Computed properties of MgCd2ZnTe4 (I-4)

The starting structure is that of CdZnTe2 (I-42d), with 1/2 of the Zn replaced by Mg in one ordered arrangement.

We optimised the atoms and lattice with plane-wave LDA in VASP, keeping the symmetry. We then ran the hybrid HSE06@PBE (GPAW) and rSCAN (GPAW) on the result. For comparison we relaxed it with the machine-learned potential PET-OMat-S.

Computing times, on virtual CPUs of a shared server
Method | k-points | One run
LDA (VASP) | 5×5×5 | not given
rSCAN (GPAW) | 5×5×5 | 8.3 min on 4 CPUs
HSE06@PBE (GPAW) | 3×3×3 | 2.5 min on 2 CPUs
PET-OMat-S | n/a | under 1 s on 1 CPU
One run is the wall time to compute the 8-atom cell from scratch, at fixed geometry with those k-points, plus any analysis of its bands, orbitals and charges, which differs between methods.

Spin-orbit coupling is left out of the properties listed below, though the crystal holds Te.

Property | Method and value
Band gap (eV) | LDA gives 1.19, HSE06@PBE gives 2.14, rSCAN gives 1.89
Formation energy (eV/atom) | LDA gives −0.481, PET-OMat-S gives −0.566
Volume per atom (Å³) | LDA gives 31.34, PET-OMat-S gives 34.07
Bulk modulus (GPa) | PET-OMat-S gives 36
Harmonic-mean electron mass (m_e) | LDA gives 0.094
Harmonic-mean hole mass (m_e) | LDA gives 0.22
Shear modulus (GPa) | PET-OMat-S gives 15

In LDA the gap is direct; the valence edge is mainly Te p; the conduction edge is mainly Te s and Cd s.

At 0 K, LDA finds no imaginary vibration at the zone centre.

The crystal is tetragonal (I-4). Its primitive cell in extended XYZ format, in Å:
8
Lattice="-3.1504 3.1504 6.3152 3.1504 -3.1504 6.3152 3.1504 3.1504 -6.3152" pbc="T T T"
Mg 0 0 0
Zn 0 3.15 3.158
Cd 3.15 0 3.158
Cd 0 0 6.315
Te 1.51 1.662 4.681
Te 1.641 1.488 -1.634
Te 1.488 4.66 1.634
Te 1.662 -1.51 7.949

Mg has 4 Te at 2.75 Å; Zn has 4 Te at 2.61 Å; Cd has 4 Te at 2.78 to 2.79 Å.